Tetragonal Pb2ZrRuO6 from first principles

This crystal was built from Pb2ZrTiO6 (I4mm; itself made from PbTiO3 by substitution) by replacing Ti by Ru.

Method
VASP relaxed the cell in PBEsol, with PBE PAW potentials (O, Zr_sv, Ru_pv, Pb_d), a 520 eV cutoff, Gaussian smearing of 0.1 eV. A copy was also relaxed with the machine-learned potential SevenNet-l3i5.

Computing times, on virtual CPUs of a shared server
Method | k-points | One run
PBEsol (VASP) | 8×8×8 | 4.9 min on 2 CPUs
SevenNet-l3i5 | n/a | under 1 s on 1 CPU
One run is the wall time to compute the 10-atom cell from scratch, at fixed geometry with those k-points, plus any analysis of its bands, orbitals and charges, which differs between methods.

The density of states is a broadened average over interpolated bands, and can be 20% or more from the value at the Fermi level itself. PBEsol often misses the gap of magnetic compounds like this one. Bulk Pb2ZrRuO6 was computed with parallel spins. At its relaxed geometry under PBEsol, one antiparallel start ends about 40 meV per magnetic atom higher, and no other order was tried.

Structure
data_Pb2ZrRuO6
_symmetry_space_group_name_H-M 'I4mm'
_symmetry_Int_Tables_number 107
_cell_length_a 5.711
_cell_length_b 5.711
_cell_length_c 8.064
_cell_angle_alpha 90
_cell_angle_beta 90
_cell_angle_gamma 90
loop_
_atom_site_label
_atom_site_fract_x
_atom_site_fract_y
_atom_site_fract_z
O1 0.2434 0.2434 0.2586
O2 0 0 0.5086
O3 0 0 0.0225
Ru1 0 0 0.2663
Zr1 0 0 0.7697
Pb1 0 0.5 0.0443

Properties
Formation energy (eV/atom): PBEsol gives −1.813, SevenNet-l3i5 gives −1.676
Spin moment per atom (μB): PBEsol gives 0.20
Volume per atom (Å³): PBEsol gives 13.15, SevenNet-l3i5 gives 13.69
Density of states at E_F (states/eV per atom): PBEsol gives 0.30

It has no band gap in PBEsol, and the states at the Fermi level are mainly Ru d and O p.

Stability
At 0 K, SevenNet-l3i5 finds it unstable, with imaginary vibration at the zone centre (down to 123i cm⁻¹).